Relaxed structures: W7Mo

One point defect at a time was put into W7Mo: W-on-Mo antisite; W vacancy (next to 2 Mo and 6 W). The perfect cell has 32 atoms. Its lattice was held, and the atoms relaxed.

W7Mo (Im-3m), relaxed in r2SCAN:
{"group": "Im-3m", "cell": {"a": 6.333}, "sites": [["Mo", "2a", 0, 0, 0], ["W", "6b", 0, 0, 0.5], ["W", "8c", 0.25, 0.25, 0.25]]}

A neutral W-on-Mo antisite in W7Mo (Im-3m), 32-atom cell, relaxed in r2SCAN:
{"group": "Fm-3m", "cell": {"a": 12.666}, "sites": [["Mo", "4b", 0, 0, 0.5], ["Mo", "8c", 0.25, 0.25, 0.25], ["W", "4a", 0, 0, 0], ["W", "24d", 0, 0.25, 0.25], ["W", "24e", 0, 0, 0.25], ["W", "32f", 0.125, 0.125, 0.375], ["W", "32f", 0.1251, 0.1251, 0.1251]]}

A neutral W-on-Mo antisite in W7Mo (Im-3m), 32-atom cell, relaxed in PBEsol:
{"group": "Fm-3m", "cell": {"a": 12.607}, "sites": [["Mo", "4b", 0, 0, 0.5], ["Mo", "8c", 0.25, 0.25, 0.25], ["W", "4a", 0, 0, 0], ["W", "24d", 0, 0.25, 0.25], ["W", "24e", 0, 0, 0.25], ["W", "32f", 0.125, 0.125, 0.375], ["W", "32f", 0.1251, 0.1251, 0.1251]]}

A neutral W vacancy (next to 2 Mo and 6 W) in W7Mo (Im-3m), 32-atom cell, relaxed in r2SCAN:
{"group": "R-3m", "cell": {"a": 8.956, "c": 21.939}, "sites": [["Mo", "6c", 0, 0, 0.124], ["Mo", "6c", 0, 0, 0.3754], ["W", "3b", 0, 0, 0.5], ["W", "6c", 0, 0, 0.25], ["W", "9d", 0, 0.5, 0.5], ["W", "9e", 0, 0.5, 0], ["W", "18h", 0.0004, 0.5002, 0.1251], ["W", "18h", 0.0025, 0.5013, 0.6254], ["W", "18h", 0.003, 0.5015, 0.7494]]}

A neutral W vacancy (next to 2 Mo and 6 W) in W7Mo (Im-3m), 32-atom cell, relaxed in PBEsol:
{"group": "R-3m", "cell": {"a": 8.914, "c": 21.836}, "sites": [["Mo", "6c", 0, 0, 0.1244], ["Mo", "6c", 0, 0, 0.376], ["W", "3a", 0, 0, 0], ["W", "6c", 0, 0, 0.2499], ["W", "9d", 0, 0.5, 0.5], ["W", "9e", 0, 0.5, 0], ["W", "18h", 0.0006, 0.5003, 0.6251], ["W", "18h", 0.0026, 0.5013, 0.1255], ["W", "18h", 0.0029, 0.5014, 0.2494]]}
